Crystal record: CsRb3P2Br10 (Pmm2)

This crystal was derived from Cs2PCl5 (I4mm) by replacing 75% of the Cs by Rb in an ordered pattern, then replacing Cl by Br.

Our DFT code relaxed the cell in r2SCAN, with our DFT code's soft PAW datasets, plane waves to 500 eV, Gaussian smearing of 0.02 eV. A copy was also relaxed with the hybrid HSE06 (our DFT code) and PBEsol (our DFT code).

Computing times, on virtual CPUs of a shared AMD EPYC server
Method | k-points | One run
r2SCAN (our DFT code) | 4×4×3 | 2.4 min on 1 CPU
PBEsol (our DFT code) | 4×4×3 | 84 s on 1 CPU
r2SCAN+D4 (our DFT code) | 4×4×3 | 72 s on 1 CPU
HSE06 (our DFT code) | 2×2×2 | 44 s on 2 CPUs
DD-PBE0 (VASP) | 2×2×2 | not given
One run is the wall time to compute the 16-atom cell from scratch, at fixed geometry with those k-points, plus any analysis of its bands, orbitals and charges, which differs between methods. One run of DD-PBE0 (VASP) leaves out the run for its permittivity. Semilocal runs correct the energies, forces and stresses of HSE06 (our DFT code) for a coarse k-mesh, and a single run's time leaves them out.

The formation energy's elemental references include the Br2 molecule and orthorhombic P. The HSE06 k-mesh is coarse, which can put its gap about 0.05 eV off.

data_CsRb3P2Br10
_symmetry_space_group_name_H-M 'Pmm2'
_symmetry_Int_Tables_number 25
_cell_length_a 7.857
_cell_length_b 7.889
_cell_length_c 9.483
_cell_angle_alpha 90
_cell_angle_beta 90
_cell_angle_gamma 90
loop_
_atom_site_label
_atom_site_fract_x
_atom_site_fract_y
_atom_site_fract_z
P1 0 0 0.7576
P2 0.5 0.5 0.2664
Br1 0 0 0.9957
Br2 0.5 0.5 0.5031
Br3 0.2348 0.2306 0.741
Br4 0.2682 0.2651 0.2517
Cs1 0 0.5 0.9961
Rb1 0.5 0 0.4961
Rb2 0.5 0 0.9972
Rb3 0 0.5 0.4967

Band gap (eV): r2SCAN gives 2.57, HSE06 gives 3.22, PBEsol gives 2.22
Formation energy (eV/atom): r2SCAN gives −1.306, HSE06 gives −1.172, PBEsol gives −1.204
Volume per atom (Å³): r2SCAN gives 36.73, HSE06 gives 37.92, PBEsol gives 35.16
Bulk modulus (GPa): r2SCAN gives 11, HSE06 gives 9, PBEsol gives 11

In r2SCAN the gap is indirect; the valence edge is mainly Br p; the conduction edge is mainly P p and Br p. The hybrid DD-PBE0 in the program VASP disagrees on the band gap, giving 4.16 eV.

At 0 K, PBEsol finds a vibration that is very soft or unstable.